Relaxed structures: NiCo2S4

In NiCo2S4, every S atom was replaced by O, Se or Te. Each began in the structure of NiCo2S4, and the atoms and the lattice relaxed within its symmetry.

NiCo2O4 (Fd-3m), spin-polarized, relaxed in PBEsol:
{"group": "Fd-3m", "origin": 2, "cell": {"a": 7.97}, "sites": [["Co", "16d", 0, 0, 0.5], ["Ni", "8a", 0.125, 0.125, 0.125], ["O", "32e", 0.0128, 0.0128, 0.7372]]}

NiCo2Se4 (Fd-3m), relaxed in PBEsol:
{"group": "Fd-3m", "origin": 2, "cell": {"a": 9.72}, "sites": [["Co", "16d", 0, 0, 0.5], ["Ni", "8a", 0.125, 0.125, 0.125], ["Se", "32e", 0.0091, 0.0091, 0.7409]]}

NiCo2Se4 (Fd-3m), held on the lattice of NiCo2S4, relaxed in PBEsol:
{"group": "Fd-3m", "origin": 2, "cell": {"a": 9.196}, "sites": [["Co", "16d", 0, 0, 0.5], ["Ni", "8a", 0.125, 0.125, 0.125], ["Se", "32e", 0.0075, 0.0075, 0.7425]]}
